Relaxed structures: BaTiO3

A uniaxial stress strained BaTiO3 along [1-100]. Positive strain is tensile. The atoms and the rest of the lattice relaxed, so that the only stress is the imposed one.

BaTiO3 (R3m), -0.8% uniaxial strain along [1-100], relaxed in r2SCAN (VASP):
{"group": "Cm", "cell": {"a": 5.718, "b": 5.706, "c": 3.97, "beta": 90.4}, "sites": [["Ba", "2a", 0.4989, 0.5, 0.996], ["O", "2a", 0.0139, 0.5, 0.9887], ["O", "4b", 0.2667, 0.2446, 0.4913], ["Ti", "2a", 0.4855, 0, 0.5009]]}

BaTiO3 (R3m), -0.8% uniaxial strain along [1-100], relaxed in PBEsol (VASP):
{"group": "Cm", "cell": {"a": 5.663, "b": 5.659, "c": 3.947, "beta": 90.44}, "sites": [["Ba", "2a", 0.4995, 0.5, 0.9961], ["O", "2a", 0.0138, 0.5, 0.9892], ["O", "4b", 0.2654, 0.2461, 0.491], ["Ti", "2a", 0.4877, 0, 0.5009]]}

BaTiO3 (R3m), -1.6% uniaxial strain along [1-100], relaxed in r2SCAN (VASP):
{"group": "Cm", "cell": {"a": 5.716, "b": 5.721, "c": 3.945, "beta": 90.86}, "sites": [["Ba", "2a", 0.4987, 0.5, 0.9954], ["O", "2a", 0.0148, 0.5, 0.9907], ["O", "4b", 0.2666, 0.2442, 0.4916], ["Ti", "2a", 0.4851, 0, 0.4989]]}

BaTiO3 (R3m), -1.6% uniaxial strain along [1-100], relaxed in PBEsol (VASP):
{"group": "Cm", "cell": {"a": 5.662, "b": 5.674, "c": 3.922, "beta": 90.91}, "sites": [["Ba", "2a", 0.4992, 0.5, 0.9951], ["O", "2a", 0.0147, 0.5, 0.9916], ["O", "4b", 0.2654, 0.2457, 0.4918], ["Ti", "2a", 0.4872, 0, 0.4979]]}

BaTiO3 (R3m), -2.4% uniaxial strain along [1-100], relaxed in r2SCAN (VASP):
{"group": "Cm", "cell": {"a": 5.712, "b": 5.735, "c": 3.923, "beta": 91.37}, "sites": [["Ba", "2a", 0.4985, 0.5, 0.9951], ["O", "2a", 0.0155, 0.5, 0.9918], ["O", "4b", 0.2664, 0.2438, 0.4916], ["Ti", "2a", 0.4849, 0, 0.4981]]}

BaTiO3 (R3m), -2.4% uniaxial strain along [1-100], relaxed in PBEsol (VASP):
{"group": "Cm", "cell": {"a": 5.658, "b": 5.688, "c": 3.901, "beta": 91.43}, "sites": [["Ba", "2a", 0.499, 0.5, 0.9949], ["O", "2a", 0.0155, 0.5, 0.9925], ["O", "4b", 0.2653, 0.2453, 0.4918], ["Ti", "2a", 0.4868, 0, 0.4972]]}

BaTiO3 (R3m), -2.4% uniaxial strain along [1-100], other dimensions held, relaxed in r2SCAN (VASP):
{"group": "Cm", "cell": {"a": 5.648, "b": 5.677, "c": 3.956, "beta": 91.53}, "sites": [["Ba", "2a", 0.0008, 0, 0.9967], ["O", "2a", 0.0125, 0.5, 0.9879], ["O", "4b", 0.2644, 0.2462, 0.49], ["Ti", "2a", 0.4897, 0, 0.5036]]}

BaTiO3 (R3m), -2.4% uniaxial strain along [1-100], other dimensions held, relaxed in PBEsol (VASP):
{"group": "Cm", "cell": {"a": 5.602, "b": 5.635, "c": 3.925, "beta": 91.47}, "sites": [["Ba", "2a", 0.0012, 0, 0.996], ["O", "2a", 0.0125, 0.5, 0.9901], ["O", "4b", 0.2633, 0.2474, 0.4907], ["Ti", "2a", 0.4915, 0, 0.5008]]}
